Computed properties of Mg2SnPbPAs3 (P1)

Mg2SnPbPAs3 was built from Mg2Sn2PAs3 (C2) by replacing 50% of the Sn by Pb in an ordered pattern.

We optimised the atoms and lattice with plane-wave r2SCAN in our DFT code. For comparison we relaxed it with the hybrid HSE06 (our DFT code) and PBEsol (our DFT code).

Computing times, on virtual CPUs of a shared AMD EPYC server
Method | k-points | One run
r2SCAN (our DFT code) | 5×5×5 | 3.2 min on 1 CPU
r2SCAN (VASP) | 5×5×5 | not given
PBEsol (our DFT code) | 5×5×5 | 1.8 min on 1 CPU
LAK (VASP) | 5×5×5 | not given
MGGAC (VASP) | 5×5×5 | not given
PBEsol0 (VASP) | 3×3×3 | not given
HSE06 (our DFT code) | 3×3×3 | 2.4 min on 1 CPU
One run is the wall time to compute the 8-atom cell from scratch, at fixed geometry with those k-points, plus any analysis of its bands, orbitals and charges, which differs between methods. Semilocal runs correct the energies, forces and stresses of HSE06 (our DFT code) for a coarse k-mesh, and a single run's time leaves them out.

Spin-orbit coupling is left out of the properties listed below, though the crystal holds Pb. The formation energy's elemental references include orthorhombic P. The HSE06 k-mesh is coarse, which can put its gap about 0.05 eV off.

Property | r2SCAN | HSE06 | PBEsol
Band gap (eV) | 0.65 | 0.95 | 0.26
Formation energy (eV/atom) | −0.339 | −0.306 | −0.184
Volume per atom (Å³) | 27.72 | 27.66 | 27.53
Bulk modulus (GPa) | n/a | n/a | 50
Harmonic-mean electron mass (m_e) | 0.079 | 0.086 | n/a
Harmonic-mean hole mass (m_e) | 0.18 | 0.19 | n/a

In r2SCAN the gap is direct; the valence edge is mainly As p. The hybrid PBEsol0 in the program VASP disagrees on the band gap, giving 1.43 eV. MGGAC in the program VASP disagrees on the band gap, giving 1.31 eV.

At 0 K, r2SCAN finds no imaginary vibration at the zone centre.

The crystal is triclinic, P1 (No. 1), with a = 6.053 Å, b = 6.096 Å, c = 7.376 Å, α = 114.3°, β = 114.0°, γ = 90.1°. Its sites are Mg (0.862, 0.119, 0.241), (0.138, 0.878, 0.758); P (0.504, 0.240, 0.994); As (0.990, 0.744, 0.993), (0.763, 0.002, 0.507), (0.243, 0.486, 0.506); Pb (0.378, 0.614, 0.250); Sn (0.622, 0.364, 0.752). Mg has 3 As at 2.61 to 2.63 and 1 P at 2.54 to 2.55 Å; Sn has 3 As at 2.61 to 2.62 and 1 P at 2.53 Å.